Relaxed structures from a DFT study of interstitial C in BN (P63/mmc)

They can include metastable forms and reference structures, such as a clean host or a free molecule. Learned potentials proposed many of the starting structures, and made any amorphous part.

A periodic cell (B48CN48, charge +2), relaxed in r2SCAN+rVV10:
97
Lattice="3.7508 -6.4965 6.5286 -7.5016 0 6.5286 -5.001 -8.662 0" pbc="T T T"
N -0.003 -1.514 1.297
B -1.25 -0.816 1.285
B -2.503 -2.892 1.44
N -6.206 -8.025 1.511
N -3.794 -8.045 1.548
N -1.271 -3.637 1.519
N -3.757 -3.568 1.563
B -2.534 -7.228 1.691
B -1.283 -5.072 1.66
N -2.566 -5.786 1.812
B -3.747 -4.941 1.929
C -5.005 -7.643 1.975
N -5 -5.425 2.498
B -5.006 -6.691 3.121
N -5.001 -7.135 4.581
B -3.751 -12.28 4.837
N -2.503 -11.557 4.839
N -5.001 -11.548 4.844
B -4.999 -10.116 4.81
B -2.493 -10.12 4.833
N -6.247 -9.376 4.807
N -3.753 -9.376 4.79
N -1.252 -9.392 4.84
B -6.3 -7.96 4.811
B -3.7 -7.96 4.803
N 0.002 -7.227 4.843
N 1.25 -5.06 4.837
B -7.508 -10.112 4.879
N -8.751 -9.391 4.871
B -8.767 -7.953 4.885
B -1.235 -7.954 4.861
N -7.502 -7.221 4.903
N -2.499 -7.218 4.889
B 0.003 -5.783 4.86
N -1.248 -5.056 4.928
B -1.248 -3.611 4.913
N -2.496 -2.886 4.949
B -5.004 -1.452 4.891
B -7.516 -5.772 5.002
B -2.487 -5.769 5
B -6.257 -3.6 5.025
B -3.745 -3.595 5.05
N -5 -2.893 4.991
B -5 -5.691 5.111
N -6.262 -5.051 5.136
N -3.737 -5.047 5.147
B -11.247 -9.499 7.87
N 1.243 -7.951 7.854
N -9.992 -10.141 7.964
N -1.244 -7.897 8.024
B 0.012 -7.197 7.984
B -7.508 -2.948 7.981
N -7.503 -10.1 8.129
N -2.504 -10.039 8.139
B -8.757 -9.394 8.077
B -6.253 -9.378 8.144
B -3.761 -9.342 8.107
B -1.25 -9.328 8.085
N -8.793 -7.944 8.139
N -6.266 -7.934 8.129
N -3.758 -7.907 8.069
B -5.014 -7.204 8.139
B -2.499 -7.187 8.086
N -2.48 -5.753 8.139
N 0.045 -5.752 8.089
B -1.225 -5.032 8.145
N -6.254 -3.634 8.088
B -4.994 -2.92 8.068
B -3.716 -13.699 8.188
N -6.222 -12.255 8.18
B -7.488 -11.544 8.153
B -4.974 -11.534 8.22
N -4.992 -10.092 8.16
B -7.524 -7.223 8.164
N -7.532 -5.784 8.181
N -5.003 -5.768 8.159
B -6.264 -5.069 8.157
B -3.74 -5.047 8.162
N -3.738 -3.61 8.15
N -3.688 -12.259 8.345
B -2.506 -11.42 8.471
N -5.003 -7.231 11.345
B -5.003 -5.786 11.346
B -7.508 -14.449 11.372
N -8.755 -13.726 11.365
N -6.255 -13.728 11.415
B -8.753 -12.283 11.372
B -6.258 -12.284 11.418
N -7.503 -11.562 11.39
B -7.502 -10.121 11.376
B -5.004 -10.115 11.422
N -6.253 -9.399 11.372
N -3.751 -9.395 11.43
B -6.252 -7.956 11.353
B -3.754 -7.952 11.367
N -2.502 -7.231 11.376
N -5.005 -11.56 11.465

A periodic cell (B48CN48, charge +4), relaxed in r2SCAN+rVV10:
97
Lattice="3.7508 -6.4965 6.5286 -7.5016 0 6.5286 -5.001 -8.662 0" pbc="T T T"
B -1.253 -5.04 1.593
N -3.768 -3.608 1.645
N -1.267 -3.607 1.591
B -2.517 -2.883 1.619
B -0.017 -2.902 1.592
N -2.515 -1.44 1.645
B -3.77 -9.47 1.712
B -2.443 -7.17 1.706
N -2.517 -5.77 1.664
B -3.771 -5.035 1.702
N -0.018 -1.443 1.66
B -1.28 -0.724 1.698
N -6.261 -7.941 1.804
N -5.012 -5.776 1.804
B -5.078 -7.181 1.905
N -3.719 -7.965 2.173
B -3.28 -8.206 3.535
N -5.016 -11.506 4.736
N -3.765 -9.224 4.675
N -2.635 -7.267 4.66
B -2.539 -5.689 4.74
N -1.283 -5.039 4.726
B -3.775 -12.251 4.801
B -5.082 -10.096 4.757
B -0.019 -5.743 4.794
N 1.221 -5.023 4.816
B -1.281 -3.577 4.764
N -2.519 -2.862 4.816
N -2.532 -11.506 4.881
B -7.544 -10.088 4.882
B -2.454 -10.111 4.927
N -8.771 -9.36 4.931
N -6.271 -9.355 4.904
B -1.211 -7.957 4.919
N -0.042 -7.192 4.868
N -3.773 -5.027 4.885
B -6.271 -3.572 4.943
B -3.776 -3.559 4.87
N -5.02 -2.861 4.91
B -5.029 -1.414 4.911
N -1.258 -9.365 4.981
B -8.78 -7.922 4.968
N -7.515 -7.195 5.044
B -7.528 -5.746 5.027
N -6.266 -5.032 5.025
B -6.324 -7.942 5.07
B -5.023 -5.688 5.057
C -3.864 -7.86 5.179
N -5 -7.202 5.18
N -3.763 -7.942 7.996
N -6.267 -12.27 8.14
B -7.512 -11.556 8.14
N -5.015 -10.106 8.11
N -2.515 -10.108 8.129
B -6.26 -9.386 8.131
B -3.766 -9.392 8.1
B -1.268 -9.379 8.148
N -6.261 -7.94 8.106
N -1.264 -7.939 8.101
B -7.494 -7.208 8.137
B -5.013 -7.216 8.093
B -2.507 -7.212 8.082
N -7.515 -5.774 8.118
N -5.014 -5.777 8.087
N -2.513 -5.775 8.081
B -6.262 -5.053 8.112
B -3.759 -5.054 8.106
B -1.263 -5.05 8.133
N -6.266 -3.61 8.122
N -3.764 -3.613 8.126
B -5.01 -2.913 8.142
B -3.778 -13.707 8.227
N -3.765 -12.27 8.204
B -5.02 -11.55 8.157
B -2.528 -11.544 8.222
N -10.013 -10.111 8.217
N -7.515 -10.105 8.15
B -8.745 -9.396 8.176
N -8.761 -7.94 8.204
B -0.017 -7.212 8.155
N -0.013 -5.772 8.16
B -6.26 -7.922 11.439
B -3.772 -7.915 11.437
N -5.028 -7.191 11.425
B -5.021 -5.751 11.406
B -7.523 -14.412 11.453
N -8.777 -13.685 11.45
N -6.269 -13.694 11.499
B -8.761 -12.252 11.457
B -6.263 -12.255 11.499
N -7.517 -11.53 11.507
N -5.015 -11.528 11.513
B -7.481 -10.104 11.513
B -5.009 -10.083 11.478
N -6.265 -9.36 11.483
N -3.766 -9.359 11.451
N -2.523 -7.191 11.452

A periodic cell (B48CN48), relaxed in r2SCAN+rVV10:
97
Lattice="3.7508 -6.4965 6.5286 -7.5016 0 6.5286 -5.001 -8.662 0" pbc="T T T"
C -4.265 -7.652 0.225
B -5.11 -7.177 1.407
N -3.707 -7.97 1.546
B -3.745 -9.46 1.68
N -6.309 -7.951 1.742
B -2.435 -7.2 1.686
N -2.515 -5.778 1.684
N -5.028 -5.743 1.715
B -3.782 -5.045 1.713
B -1.261 -5.047 1.675
N -3.768 -3.607 1.733
N -1.267 -3.608 1.689
B -2.522 -2.886 1.722
B -0.018 -2.893 1.67
N -2.524 -1.448 1.742
N -0.015 -1.442 1.684
B -1.286 -0.714 1.725
N -2.506 -11.539 4.731
N 1.243 -5.046 4.733
B -3.753 -12.266 4.772
B -2.498 -10.104 4.835
B 0.002 -5.77 4.84
N -5.001 -11.543 4.865
B -5.003 -10.101 4.898
N -6.251 -9.381 4.942
N -3.75 -9.38 4.875
N -1.248 -9.382 4.87
B -6.251 -7.936 4.927
B -3.75 -7.937 4.91
B -1.243 -7.939 4.89
N -7.5 -7.215 4.931
N -4.998 -7.217 4.922
N -2.497 -7.219 4.896
N 0.004 -7.214 4.871
B -7.498 -5.772 4.907
B -4.995 -5.773 4.916
B -2.495 -5.774 4.914
N -6.245 -5.052 4.912
N -3.744 -5.051 4.921
N -1.249 -5.048 4.893
B -6.249 -3.609 4.911
B -3.75 -3.607 4.938
B -1.25 -3.604 4.905
N -4.999 -2.885 4.939
N -2.5 -2.884 4.948
B -7.506 -10.101 4.973
N -8.752 -9.38 5.026
B -8.76 -7.93 4.981
B -5.01 -1.437 4.991
N -5.021 -5.774 8.134
N -2.522 -5.778 8.144
N -3.764 -3.616 8.146
B -3.791 -13.717 8.247
N -6.272 -12.274 8.175
N -3.775 -12.269 8.202
B -7.516 -11.555 8.166
B -5.022 -11.552 8.187
B -2.528 -11.534 8.232
N -10 -10.126 8.231
N -7.513 -10.109 8.183
N -5.019 -10.107 8.182
N -2.526 -10.095 8.236
B -8.75 -9.394 8.215
B -6.261 -9.385 8.18
B -3.773 -9.377 8.199
B -1.272 -9.381 8.243
N -8.737 -7.945 8.247
N -6.257 -7.942 8.175
N -3.767 -7.937 8.171
N -1.271 -7.942 8.223
B -7.49 -7.214 8.202
B -5.011 -7.215 8.155
B -2.518 -7.215 8.184
B -0.025 -7.218 8.25
N -7.518 -5.774 8.179
N -0.034 -5.778 8.246
B -6.266 -5.054 8.154
B -3.766 -5.06 8.153
B -1.278 -5.056 8.194
N -6.269 -3.61 8.167
B -5.008 -2.91 8.182
N -8.766 -13.702 11.073
B -8.76 -12.278 11.21
B -4.996 -5.758 11.211
B -6.247 -12.27 11.421
N -7.506 -11.551 11.367
N -4.996 -11.545 11.412
B -7.499 -10.11 11.403
B -4.998 -10.105 11.41
N -6.249 -9.381 11.426
N -3.749 -9.385 11.415
B -6.243 -7.935 11.402
B -3.749 -7.94 11.426
N -4.999 -7.207 11.366
N -6.24 -13.696 11.516
N -2.51 -7.231 11.529
B -7.567 -14.392 11.73

A periodic cell (B48CN48, atomic moments summing to 1.2 μB), relaxed in r2SCAN+rVV10:
97
Lattice="3.7508 -6.4965 6.5286 -7.5016 0 6.5286 -5.001 -8.662 0" pbc="T T T"
B -5.081 -7.183 1.537
N -3.718 -7.97 1.684
N -6.297 -7.946 1.728
N -2.515 -5.769 1.743
N -5.03 -5.75 1.729
B -3.775 -5.043 1.727
B -1.262 -5.046 1.692
N -3.771 -3.607 1.713
N -1.27 -3.608 1.689
B -2.522 -2.887 1.706
B -0.019 -2.896 1.686
N -2.523 -1.445 1.712
N -0.021 -1.45 1.734
B -1.281 -0.723 1.724
B -3.758 -9.456 1.751
B -2.452 -7.191 1.76
B -3.755 -12.265 4.809
N -2.508 -11.537 4.777
N 1.24 -5.045 4.775
N -5.005 -11.543 4.882
B -7.508 -10.099 4.942
B -5.006 -10.101 4.907
B -2.501 -10.102 4.86
N -6.254 -9.378 4.932
N -3.753 -9.379 4.89
N -1.249 -9.381 4.883
B -8.761 -7.929 4.922
B -6.252 -7.934 4.923
B -3.75 -7.936 4.922
B -1.246 -7.939 4.901
N -7.5 -7.214 4.911
N -4.998 -7.215 4.928
N -2.498 -7.215 4.905
N 0.002 -7.215 4.883
B -7.501 -5.771 4.9
B -5.001 -5.771 4.921
B -2.498 -5.77 4.92
B 0 -5.771 4.86
N -3.749 -5.051 4.923
N -6.249 -5.05 4.91
N -1.25 -5.047 4.902
B -6.25 -3.605 4.895
B -3.753 -3.607 4.922
B -1.254 -3.603 4.909
N -4.999 -2.886 4.904
N -2.503 -2.882 4.932
B -5.011 -1.436 4.916
N -8.754 -9.378 4.956
C -11.632 -7.729 6.814
B -5.017 -7.216 8.146
N -5.02 -5.776 8.13
N -2.524 -5.777 8.135
B -3.768 -5.055 8.147
N -3.766 -3.611 8.141
B -3.789 -13.714 8.23
N -6.27 -12.274 8.165
N -3.775 -12.269 8.206
B -7.517 -11.554 8.159
B -5.024 -11.548 8.181
B -2.531 -11.534 8.23
N -10.007 -10.122 8.236
N -7.516 -10.108 8.174
N -5.018 -10.105 8.17
N -2.525 -10.096 8.216
B -8.756 -9.391 8.217
B -6.265 -9.384 8.168
B -3.773 -9.374 8.181
B -1.273 -9.38 8.216
N -6.265 -7.941 8.163
N -3.77 -7.934 8.153
N -1.269 -7.941 8.191
B -7.5 -7.214 8.197
B -2.518 -7.216 8.167
B -0.024 -7.216 8.215
N -7.519 -5.773 8.184
N -0.03 -5.775 8.214
B -6.266 -5.055 8.156
B -1.28 -5.056 8.179
N -6.27 -3.612 8.173
B -5.012 -2.906 8.18
N -8.75 -7.942 8.251
N -8.772 -13.699 11.133
B -4.999 -5.758 11.249
B -8.762 -12.276 11.255
N -6.241 -13.701 11.435
B -6.249 -12.271 11.397
N -7.507 -11.549 11.373
N -4.998 -11.544 11.406
B -7.5 -10.109 11.408
B -5 -10.103 11.405
N -6.25 -9.38 11.422
N -3.75 -9.383 11.399
B -6.244 -7.933 11.404
B -3.745 -7.936 11.386
N -4.999 -7.209 11.364
N -2.502 -7.227 11.423
B -7.549 -14.406 11.669

A periodic cell (B48CN48, charge -2), relaxed in r2SCAN+rVV10:
97
Lattice="3.7508 -6.4965 6.5286 -7.5016 0 6.5286 -5.001 -8.662 0" pbc="T T T"
B -5.012 -7.232 1.157
N -6.288 -7.963 1.55
N -0.013 -1.453 1.646
B -1.268 -0.715 1.629
B -3.758 -9.377 1.688
N -3.752 -7.961 1.692
B -2.529 -7.24 1.696
N -5.017 -5.775 1.687
N -2.515 -5.785 1.682
B -3.784 -5.071 1.705
B -1.273 -5.064 1.674
N -3.766 -3.614 1.747
N -1.265 -3.617 1.683
B -2.519 -2.894 1.71
B -0.014 -2.887 1.669
N -2.52 -1.455 1.697
B -8.754 -7.924 4.807
N -7.484 -7.215 4.82
B -7.488 -5.772 4.82
B -7.505 -10.098 4.927
B -4.997 -10.11 4.944
N -8.747 -9.378 4.92
N -6.246 -9.386 4.915
N -1.245 -9.396 4.937
B -1.25 -7.96 4.946
B -6.245 -7.94 4.876
B -3.747 -7.949 4.93
N -4.994 -7.222 4.923
N -0.006 -7.227 4.938
B -4.998 -5.78 4.911
N -6.239 -5.05 4.901
N -3.751 -5.054 4.947
N 1.226 -5.056 4.933
B -6.244 -3.605 4.93
B -3.735 -12.268 4.986
N -5.003 -11.553 4.962
B -2.495 -10.135 4.979
N -3.748 -9.39 4.953
N -2.498 -7.224 4.957
B -2.505 -5.781 4.958
B -0.007 -5.781 4.956
N -1.259 -5.057 4.971
B -3.752 -3.607 4.95
B -1.251 -3.611 4.959
N -4.996 -2.883 4.961
N -2.501 -2.886 4.952
B -5.013 -1.425 4.98
N -2.494 -11.557 5.051
C -0.918 -13.528 6.085
B -3.752 -13.734 8.134
N -3.761 -12.278 8.14
N -6.258 -12.278 8.16
B -7.507 -11.557 8.192
B -5.002 -11.56 8.161
B -2.493 -11.565 8.2
N -7.509 -10.112 8.185
N -5.01 -10.11 8.18
B -8.763 -9.393 8.228
B -6.26 -9.391 8.185
B -3.758 -9.389 8.216
N -8.757 -7.951 8.241
N -6.262 -7.946 8.187
N -3.764 -7.943 8.21
N -1.267 -7.945 8.238
B -7.516 -7.225 8.204
B -5.012 -7.222 8.191
B -2.513 -7.22 8.218
B -0.014 -7.224 8.217
N -7.514 -5.781 8.191
N -5.014 -5.78 8.177
N -2.514 -5.78 8.18
N -0.018 -5.785 8.186
B -6.264 -5.057 8.192
B -3.76 -5.056 8.195
B -1.26 -5.062 8.193
N -6.263 -3.616 8.205
N -3.757 -3.614 8.182
B -5.008 -2.895 8.223
N -10.007 -10.121 8.254
N -2.515 -10.108 8.256
B -1.264 -9.391 8.259
N -3.829 -5.1 11.011
N -6.216 -13.7 11.236
B -6.229 -12.264 11.245
N -7.467 -11.536 11.241
N -4.972 -11.536 11.289
B -5.033 -5.795 11.344
B -7.489 -10.129 11.36
B -4.987 -10.101 11.375
N -6.242 -9.386 11.389
B -6.25 -7.951 11.449
N -3.738 -9.378 11.452
B -3.732 -7.927 11.502
N -5.01 -7.237 11.453
B -7.521 -14.355 11.624
B -8.689 -12.336 11.622
N -2.495 -7.213 11.578

A periodic cell (B48CN48, charge -1, atomic moments summing to 0.5 μB), relaxed in r2SCAN+rVV10:
97
Lattice="3.7508 -6.4965 6.5286 -7.5016 0 6.5286 -5.001 -8.662 0" pbc="T T T"
C -4.27 -7.649 0.222
B -5.073 -7.188 1.418
B -3.751 -9.429 1.714
N -3.711 -7.973 1.694
B -2.471 -7.211 1.722
N -2.516 -5.775 1.717
B -3.787 -5.051 1.743
B -1.269 -5.051 1.672
N -3.769 -3.606 1.739
N -1.27 -3.609 1.681
B -2.523 -2.884 1.719
B -0.02 -2.888 1.666
N -2.522 -1.446 1.741
N -0.017 -1.446 1.709
B -1.278 -0.708 1.742
N -6.305 -7.948 1.78
N -5.031 -5.741 1.779
B -3.753 -12.266 4.807
N -2.507 -11.539 4.77
N 1.242 -5.046 4.768
N -5.003 -11.543 4.885
B -7.51 -10.097 4.941
B -5.004 -10.099 4.908
B -2.5 -10.104 4.858
N -6.252 -9.38 4.935
N -3.75 -9.378 4.897
N -1.249 -9.381 4.884
B -8.763 -7.926 4.919
B -6.251 -7.934 4.915
B -3.752 -7.935 4.919
B -1.244 -7.938 4.902
N -7.495 -7.213 4.905
N -4.998 -7.215 4.933
N -2.497 -7.217 4.912
N 0.003 -7.213 4.883
B -7.501 -5.772 4.895
B -5 -5.772 4.917
B -2.499 -5.772 4.922
B 0.001 -5.768 4.859
N -6.248 -5.052 4.914
N -3.747 -5.051 4.928
N -1.251 -5.048 4.905
B -6.251 -3.607 4.892
B -3.753 -3.606 4.921
B -1.252 -3.604 4.911
N -4.999 -2.89 4.899
N -2.501 -2.884 4.934
B -5.015 -1.436 4.914
N -8.752 -9.38 4.955
B -5.013 -7.216 8.142
N -5.022 -5.775 8.124
N -2.52 -5.778 8.143
B -6.27 -5.053 8.142
B -3.766 -5.06 8.148
N -3.763 -3.617 8.133
N -6.269 -12.273 8.172
N -3.772 -12.27 8.23
B -7.515 -11.556 8.155
B -5.015 -11.554 8.193
N -10.003 -10.125 8.211
N -7.511 -10.111 8.162
N -5.017 -10.107 8.174
N -2.524 -10.092 8.245
B -8.756 -9.392 8.194
B -6.262 -9.386 8.161
B -3.769 -9.379 8.194
B -1.269 -9.38 8.243
N -8.744 -7.946 8.225
N -6.26 -7.942 8.152
N -3.769 -7.937 8.158
N -1.271 -7.939 8.209
B -7.502 -7.218 8.175
B -2.517 -7.216 8.18
B -0.022 -7.219 8.246
N -7.519 -5.776 8.163
N -0.032 -5.779 8.249
B -1.274 -5.057 8.199
N -6.268 -3.61 8.154
B -5.009 -2.904 8.162
B -3.778 -13.722 8.274
B -2.517 -11.539 8.27
N -8.768 -13.7 11.111
B -8.759 -12.282 11.249
B -4.991 -5.756 11.244
N -6.235 -13.704 11.442
B -6.247 -12.283 11.399
N -7.504 -11.55 11.367
N -4.997 -11.543 11.399
B -7.499 -10.113 11.407
B -4.997 -10.104 11.402
N -6.25 -9.381 11.421
N -3.75 -9.384 11.393
B -6.24 -7.933 11.404
B -3.736 -7.933 11.39
N -4.998 -7.209 11.357
N -2.498 -7.234 11.43
B -7.552 -14.406 11.762

A periodic cell (B48CN48, charge +1, atomic moments summing to 0.6 μB), relaxed in r2SCAN+rVV10:
97
Lattice="3.7508 -6.4965 6.5286 -7.5016 0 6.5286 -5.001 -8.662 0" pbc="T T T"
B -1.258 -0.79 1.325
N -0.002 -1.508 1.406
N -3.748 -8.057 1.533
B -2.506 -2.893 1.487
B -0.011 -2.935 1.533
B -2.548 -7.242 1.65
N -3.762 -3.569 1.599
N -1.273 -3.639 1.581
B -1.296 -5.077 1.693
N -2.579 -5.788 1.827
C -5.015 -7.665 1.964
B -3.769 -4.946 1.98
N -5.029 -5.375 2.593
B -5.032 -6.709 3.077
N -4.996 -7.13 4.597
B -3.749 -12.281 4.835
N -2.501 -11.557 4.844
N -5 -11.548 4.838
B -4.999 -10.112 4.8
B -2.495 -10.118 4.84
N -8.751 -9.391 4.85
N -6.247 -9.376 4.8
N -3.752 -9.375 4.799
N -1.253 -9.391 4.845
B -6.289 -7.956 4.799
B -3.711 -7.954 4.803
N -0.001 -7.229 4.839
N 1.248 -5.061 4.827
B -7.507 -10.111 4.863
B -8.762 -7.952 4.868
B -1.241 -7.951 4.864
N -7.497 -7.221 4.892
N -2.503 -7.219 4.901
B 0.002 -5.784 4.856
N -1.248 -5.056 4.926
B -1.246 -3.611 4.904
N -2.496 -2.887 4.935
B -5.004 -1.453 4.883
B -7.513 -5.773 5.01
B -2.49 -5.769 5.004
B -6.259 -3.602 5.043
N -5.001 -2.894 4.992
B -4.999 -5.697 5.112
B -3.745 -3.596 5.051
N -6.264 -5.05 5.17
N -3.736 -5.044 5.162
N -2.488 -14.506 7.888
N 1.239 -7.959 7.88
B -3.697 -13.699 8.048
N -9.982 -10.156 8.012
B -11.232 -9.488 7.962
N -1.243 -7.896 8.017
B 0.014 -7.193 7.958
N 0.038 -5.748 8.005
N -6.22 -12.256 8.145
B -7.483 -11.545 8.145
N -7.495 -10.102 8.123
N -4.987 -10.091 8.133
N -2.502 -10.039 8.118
B -8.753 -9.396 8.082
B -6.246 -9.38 8.127
B -3.754 -9.344 8.08
B -1.25 -9.326 8.091
N -8.78 -7.947 8.119
N -6.261 -7.935 8.12
N -3.755 -7.908 8.055
B -5.01 -7.204 8.133
B -2.496 -7.188 8.071
N -2.481 -5.755 8.128
B -1.221 -5.034 8.102
N -6.254 -3.633 8.144
B -4.989 -2.924 8.108
B -4.965 -11.538 8.177
B -7.523 -7.225 8.159
N -7.533 -5.786 8.2
N -5.004 -5.77 8.174
B -6.267 -5.066 8.184
B -3.739 -5.051 8.168
N -3.732 -3.617 8.165
N -3.686 -12.253 8.281
B -2.502 -11.422 8.476
N -5.002 -7.232 11.333
B -5.002 -5.786 11.348
B -7.506 -14.449 11.367
N -8.753 -13.728 11.353
N -6.251 -13.728 11.396
B -8.753 -12.287 11.373
B -6.257 -12.286 11.416
N -7.504 -11.562 11.394
B -7.503 -10.121 11.38
B -5.006 -10.115 11.431
N -6.254 -9.397 11.372
N -3.754 -9.395 11.438
B -6.251 -7.953 11.35
B -3.753 -7.951 11.369
N -2.501 -7.232 11.365
N -5.005 -11.56 11.471

A periodic cell (B48CN48, charge +3, atomic moments summing to 0.7 μB), relaxed in r2SCAN+rVV10:
97
Lattice="3.7508 -6.4965 6.5286 -7.5016 0 6.5286 -5.001 -8.662 0" pbc="T T T"
B -1.252 -5.043 1.593
N -1.266 -3.607 1.592
B -2.515 -2.884 1.625
B -0.014 -2.901 1.588
N -2.512 -1.441 1.649
B -3.762 -9.458 1.688
B -2.449 -7.183 1.687
N -2.515 -5.774 1.656
B -3.768 -5.041 1.697
N -3.765 -3.611 1.654
N -0.014 -1.442 1.65
B -1.275 -0.724 1.69
N -6.262 -7.94 1.777
N -5.013 -5.777 1.782
B -5.068 -7.187 1.875
N -3.732 -7.959 2.127
B -3.32 -8.182 3.537
N -5.015 -11.506 4.744
B -5.069 -10.088 4.742
N -3.743 -9.263 4.661
N -2.59 -7.266 4.653
B -2.538 -5.704 4.732
N -1.283 -5.041 4.738
B -3.773 -12.248 4.815
B -0.02 -5.747 4.808
N 1.221 -5.022 4.832
B -1.277 -3.58 4.771
N -2.516 -2.864 4.815
N -2.529 -11.508 4.901
B -7.537 -10.086 4.869
B -2.46 -10.102 4.942
N -8.769 -9.361 4.918
N -6.267 -9.351 4.87
B -1.221 -7.956 4.934
N -0.038 -7.194 4.887
N -3.775 -5.034 4.86
B -6.271 -3.574 4.939
B -3.774 -3.567 4.862
N -5.017 -2.862 4.906
B -5.025 -1.416 4.909
N -1.254 -9.367 5.034
B -8.779 -7.92 4.953
B -6.313 -7.927 5.026
C -3.868 -7.858 5.026
N -7.521 -7.193 5.013
B -7.529 -5.745 5.006
B -5.031 -5.706 5.02
N -6.271 -5.027 5.002
N -5.033 -7.185 5.145
N -6.266 -12.271 8.137
B -7.513 -11.554 8.125
N -10.012 -10.109 8.14
N -7.514 -10.106 8.125
N -5.015 -10.105 8.138
B -8.748 -9.394 8.127
B -6.261 -9.384 8.136
N -8.761 -7.942 8.143
N -6.263 -7.94 8.127
N -3.764 -7.939 8.128
N -1.262 -7.941 8.149
B -7.497 -7.212 8.12
B -5.012 -7.216 8.143
N -7.516 -5.774 8.12
N -5.016 -5.774 8.129
N -2.515 -5.776 8.125
B -6.261 -5.054 8.121
B -3.762 -5.055 8.128
B -1.266 -5.051 8.146
N -6.266 -3.609 8.113
N -3.764 -3.611 8.111
B -5.01 -2.907 8.108
B -3.778 -13.707 8.222
N -3.766 -12.27 8.205
B -5.02 -11.548 8.163
B -2.527 -11.543 8.227
N -2.515 -10.106 8.168
B -3.767 -9.382 8.16
B -1.267 -9.381 8.178
B -2.512 -7.217 8.15
B -0.016 -7.214 8.173
N -0.014 -5.773 8.17
B -3.773 -7.914 11.445
N -5.028 -7.19 11.44
B -5.022 -5.75 11.419
B -7.524 -14.412 11.455
N -8.778 -13.685 11.46
N -6.271 -13.694 11.49
B -6.264 -12.254 11.5
B -8.762 -12.249 11.472
N -7.517 -11.53 11.523
N -5.019 -11.525 11.508
B -7.487 -10.1 11.542
B -5.01 -10.082 11.486
N -6.264 -9.36 11.504
N -3.766 -9.357 11.457
B -6.263 -7.922 11.456
N -2.522 -7.192 11.455

A periodic cell (B48CN48, charge +1, atomic moments summing to 0.6 μB), relaxed in r2SCAN+rVV10:
97
Lattice="3.7508 -6.4965 6.5286 -7.5016 0 6.5286 -5.001 -8.662 0" pbc="T T T"
B -2.49 -7.217 1.645
B -1.247 -5.052 1.638
B -3.751 -9.386 1.675
N -6.257 -7.951 1.721
N -3.742 -7.947 1.676
B -4.997 -7.239 1.725
N -2.497 -5.775 1.654
B -3.749 -5.06 1.72
N -3.758 -3.614 1.699
N -1.254 -3.609 1.666
B -2.508 -2.892 1.662
B -0.008 -2.882 1.683
N -2.519 -1.449 1.656
N -0.007 -1.44 1.699
B -1.264 -0.727 1.683
N -4.987 -5.806 1.802
B -3.776 -7.85 4.717
N -5.036 -7.205 4.707
N -2.515 -7.2 4.671
B -6.289 -7.93 4.844
B -1.264 -7.928 4.8
N -0.022 -7.212 4.847
B -5.034 -5.755 4.788
B -2.519 -5.749 4.753
N -3.775 -5.047 4.803
N -1.269 -5.04 4.844
B -7.541 -10.107 4.929
N -8.781 -9.386 4.938
N -6.281 -9.376 4.919
N -1.269 -9.374 4.899
B -8.782 -7.944 4.947
N -7.528 -7.22 4.911
B -7.53 -5.774 4.926
B -0.021 -5.767 4.873
N -6.279 -5.051 4.895
N 1.226 -5.041 4.947
B -6.281 -3.606 4.931
B -3.778 -3.605 4.89
B -1.279 -3.602 4.923
N -5.026 -2.89 4.935
N -2.524 -2.883 4.924
B -5.031 -1.449 4.948
B -3.775 -12.267 5
N -5.022 -11.528 5.002
N -2.527 -11.53 5.026
B -5.074 -10.107 5.012
B -2.475 -10.108 5.009
N -3.774 -9.292 5.209
C -3.74 -8.979 6.679
N -3.748 -7.713 7.303
B -5.02 -7.154 7.805
B -2.483 -7.159 7.827
B -3.752 -9.785 7.927
N -1.289 -7.959 8
N -6.218 -7.946 7.991
B -7.484 -7.218 8.091
B -0.025 -7.234 8.141
N -7.495 -5.772 8.133
N -2.51 -5.76 8.127
N -5.006 -5.748 8.082
B -3.756 -5.029 8.146
N -10 -10.098 8.232
B -8.745 -9.38 8.208
B -6.235 -9.39 8.22
B -1.267 -9.406 8.207
N -8.737 -7.938 8.155
N -0.016 -5.794 8.237
B -6.257 -5.035 8.165
N -6.257 -3.596 8.23
B -5.005 -2.878 8.235
B -3.761 -13.738 8.312
B -7.506 -11.544 8.326
N -7.494 -10.097 8.275
B -1.259 -5.064 8.283
N -3.756 -3.596 8.256
N -6.275 -12.295 8.417
N -3.757 -12.304 8.448
N -5.032 -10.161 8.44
N -2.474 -10.168 8.443
B -5.027 -11.6 8.489
B -2.479 -11.605 8.453
B -6.273 -7.94 11.438
B -7.529 -14.441 11.499
N -8.78 -13.712 11.504
N -6.278 -13.719 11.505
B -8.771 -12.273 11.521
B -6.276 -12.277 11.508
N -5.028 -11.554 11.497
N -7.528 -11.548 11.51
B -7.513 -10.108 11.467
B -5.024 -10.109 11.48
N -6.274 -9.383 11.461
N -3.778 -9.384 11.496
B -3.777 -7.943 11.485
N -5.027 -7.218 11.464
N -2.527 -7.221 11.488
B -5.025 -5.775 11.48
